Relaxed structures: Ba2VRuO6

Shear strain was applied to Ba2VRuO6 between [100] and [001]. The strain is the decrease of the right angle between them, in hundredths of a radian. Only the atoms relaxed in the strained cells.

Ba2VRuO6 (P4/mmm), +1.2% shear strain between [100] and [001], spin-polarized, relaxed in PBE (Quantum ESPRESSO):
{"group": "P2/m", "cell": {"a": 4.033, "b": 4.033, "c": 7.874, "beta": 90.69}, "sites": [["Ba", "2n", 0.4993, 0.5, 0.2507], ["O", "1b", 0, 0.5, 0], ["O", "1d", 0.5, 0, 0], ["O", "1f", 0, 0.5, 0.5], ["O", "1g", 0.5, 0, 0.5], ["O", "2m", 0.0017, 0, 0.7378], ["Ru", "1a", 0, 0, 0], ["V", "1c", 0, 0, 0.5]]}

Ba2VRuO6 (P4/mmm), +2.4% shear strain between [100] and [001], spin-polarized, relaxed in PBE (Quantum ESPRESSO):
{"group": "P2/m", "cell": {"a": 4.033, "b": 4.033, "c": 7.874, "beta": 91.38}, "sites": [["Ba", "2n", 0.4986, 0.5, 0.2508], ["O", "1b", 0, 0.5, 0], ["O", "1d", 0.5, 0, 0], ["O", "1f", 0, 0.5, 0.5], ["O", "1g", 0.5, 0, 0.5], ["O", "2m", 0.0033, 0, 0.7378], ["Ru", "1a", 0, 0, 0], ["V", "1c", 0, 0, 0.5]]}

Ba2VRuO6 (P4/mmm), +3.6% shear strain between [100] and [001], spin-polarized, relaxed in PBE (Quantum ESPRESSO):
{"group": "P2/m", "cell": {"a": 4.034, "b": 4.033, "c": 7.875, "beta": 92.06}, "sites": [["Ba", "2n", 0.4978, 0.5, 0.2508], ["O", "1b", 0, 0.5, 0], ["O", "1d", 0.5, 0, 0], ["O", "1f", 0, 0.5, 0.5], ["O", "1g", 0.5, 0, 0.5], ["O", "2m", 0.005, 0, 0.7378], ["Ru", "1a", 0, 0, 0], ["V", "1c", 0, 0, 0.5]]}
